Ca2Au4AgGa3 (P-4m2)

The starting structure is a calculated one from the Alexandria database (agm004529792).

The geometry is from r2SCAN (our DFT code, 500 eV cutoff) under symmetry constraints. Values from the machine-learned potential PET-OMAD-S follow a separate relaxation.

Computing times, on virtual CPUs of a shared AMD EPYC server
Method | k-points | One run
r2SCAN (our DFT code) | 8×8×3 | 1.8 min on 1 CPU
r2SCAN (VASP) | 8×8×3 | not given
TPSS (VASP) | 8×8×3 | not given
HSE06 (our DFT code) | 8×8×3 | 76 s on 8 CPUs
PET-OMAD-S | n/a | under 1 s on 1 CPU
One run is the wall time to compute the 10-atom cell from scratch, at fixed geometry with those k-points, plus any analysis of its bands, orbitals and charges, which differs between methods.

The density of states is a broadened average over interpolated bands, and can be 20% or more from the value at the Fermi level itself. The k-mesh alone can make changes of about 3% in the density of states, so its trend here is hardly resolved.

The crystal is tetragonal (P-4m2). Its primitive cell in extended XYZ format, in Å:
10
Lattice="0 -4.3244 0 4.3244 0 0 0 0 11.0623" pbc="T T T"
Ca 0 -2.162 2.811
Ca 2.162 0 8.252
Ga 2.162 -2.162 0
Ga 0 -2.162 6.94
Ga 2.162 0 4.123
Ag 0 0 0
Au 2.162 -2.162 5.531
Au 0 0 5.531
Au 0 -2.162 9.418
Au 2.162 0 1.644

At 0 K, PET-OMAD-S finds no imaginary vibration in a supercell of 40 atoms.

Method | Formation energy (eV/atom) | Bulk modulus (GPa) | Density of states within 0.4 eV of E_F (states/eV per atom)
r2SCAN | −0.542 | n/a | 0.38
PET-OMAD-S | −0.511 | 81 | n/a